Tetragonal ErPSe4 from first principles

ErPSe4 was modelled from ErPO4 (I41/amd) by replacing O by Se.

How was it computed?
PBEsol: plane-wave DFT (our DFT code), gave the structure
r2SCAN+SOC: meta-GGA DFT (VASP), at the PBEsol geometry

Computing times, on virtual CPUs of a shared AMD EPYC server
Method | k-points | One run
PBEsol (our DFT code) | 6×6×6 | 1.8 min on 8 CPUs
r2SCAN+SOC (VASP) | 6×6×6 | not given
HSE06 (our DFT code) | 6×6×6 | 10 min on 16 CPUs
HISS (our DFT code) | 3×3×3 | 7.4 min on 4 CPUs
One run is the wall time to compute the 12-atom cell from scratch, at fixed geometry with those k-points, plus any analysis of its bands, orbitals and charges, which differs between methods.

A machine-learned potential finds that this structure, once disturbed, distorts and gains at least 23 meV per atom. The formation energy's elemental references include orthorhombic P. PBEsol: Without U the 4f levels lie too near the Fermi level. r2SCAN+SOC: Without U the 4f levels lie too near the Fermi level; the spins' axis needn't be the easy one; such a functional's orbital moments tend to be too small, by 30 to 50% in metallic Fe and Co and several times over in CoO; the orbital moments and any gap depend on which of an open shell's states the run finds, which needn't be the lowest. The spins were started parallel, and another order may lie lower.

Where are the atoms?
The crystal is tetragonal (I41/amd). Its primitive cell in extended XYZ format, in Å:
12
Lattice="-4.6334 4.6334 3.7405 4.6334 -4.6334 3.7405 4.6334 4.6334 -3.7405" pbc="T T T"
Se 4.633 2.942 -1.456
Se 4.633 1.691 3.326
Se 6.324 0 0.414
Se 2.942 4.633 1.456
Se 0 1.691 2.285
Se 4.633 -1.691 3.326
Se 2.942 0 0.414
Se 1.691 0 5.197
P 0 0 3.741
P 4.633 0 1.87
Er 0 4.633 1.87
Er 0 0 0

What does the calculation predict?
Formation energy (eV/atom): PBEsol gives −0.665
Spin moment per atom (μB): PBEsol gives 0.48, r2SCAN+SOC gives 0.48
Volume per atom (Å³): PBEsol gives 26.77

It has no band gap in PBEsol, and the states at the Fermi level are mainly Er f and Se p. The machine-learned potential MACE-MPA-0 disagrees on the volume per atom, giving 30.02 Å³. OFR2 in the program VASP has no result, as it failed a test of convergence.

What is known of its stability?
At 0 K, the machine-learned potential MACE-MPA-0 finds no imaginary vibration at the zone centre.